Relaxed structures: TiPtSi

The crystal structure of TiPtSi was changed from Pnma to P-62m or P63mc. The composition was held, and the atoms and the lattice relaxed within each structure's symmetry.

TiPtSi (Pnma), relaxed in optPBE-vdW (VASP):
{"group": "Pnma", "cell": {"a": 6.395, "b": 3.829, "c": 7.426}, "sites": [["Pt", "4c", 0.1492, 0.25, 0.4341], ["Si", "4c", 0.2439, 0.75, 0.6232], ["Ti", "4c", 0.0275, 0.25, 0.8252]]}

TiPtSi (Pnma), relaxed in r2SCAN+rVV10 (VASP):
{"group": "Pnma", "cell": {"a": 6.339, "b": 3.787, "c": 7.342}, "sites": [["Pt", "4c", 0.1479, 0.25, 0.4343], ["Si", "4c", 0.2423, 0.75, 0.6238], ["Ti", "4c", 0.0269, 0.25, 0.826]]}

TiPtSi (P-62m), relaxed in PBEsol (VASP):
{"group": "P-62m", "cell": {"a": 6.365, "c": 3.745}, "sites": [["Pt", "3g", 0, 0.7406, 0.5], ["Si", "1a", 0, 0, 0], ["Si", "2d", "1/3", "2/3", 0.5], ["Ti", "3f", 0, 0.4141, 0]]}

TiPtSi (P-62m), relaxed in optPBE-vdW (VASP):
{"group": "P-62m", "cell": {"a": 6.459, "c": 3.792}, "sites": [["Pt", "3g", 0, 0.7385, 0.5], ["Si", "1a", 0, 0, 0], ["Si", "2d", "1/3", "2/3", 0.5], ["Ti", "3f", 0, 0.4135, 0]]}

TiPtSi (P-62m), relaxed in r2SCAN+rVV10 (VASP):
{"group": "P-62m", "cell": {"a": 6.378, "c": 3.768}, "sites": [["Pt", "3g", 0, 0.7395, 0.5], ["Si", "1a", 0, 0, 0], ["Si", "2d", "1/3", "2/3", 0.5], ["Ti", "3f", 0, 0.4145, 0]]}

TiPtSi (P63mc), relaxed in PBEsol (VASP):
{"group": "P6_3mc", "cell": {"a": 4.12, "c": 6.127}, "sites": [["Pt", "2b", "1/3", "2/3", 0.1828], ["Si", "2b", "1/3", "2/3", 0.7742], ["Ti", "2a", 0, 0, 0.0003]]}

TiPtSi (P63mc), relaxed in optPBE-vdW (VASP):
{"group": "P6_3mc", "cell": {"a": 4.166, "c": 6.269}, "sites": [["Pt", "2b", "1/3", "2/3", 0.1801], ["Si", "2b", "1/3", "2/3", 0.7763], ["Ti", "2a", 0, 0, 0.0009]]}

TiPtSi (P63mc), relaxed in r2SCAN+rVV10 (VASP):
{"group": "P6_3mc", "cell": {"a": 4.115, "c": 6.243}, "sites": [["Pt", "2b", "1/3", "2/3", 0.1789], ["Si", "2b", "1/3", "2/3", 0.7777], ["Ti", "2a", 0, 0, 0.0007]]}
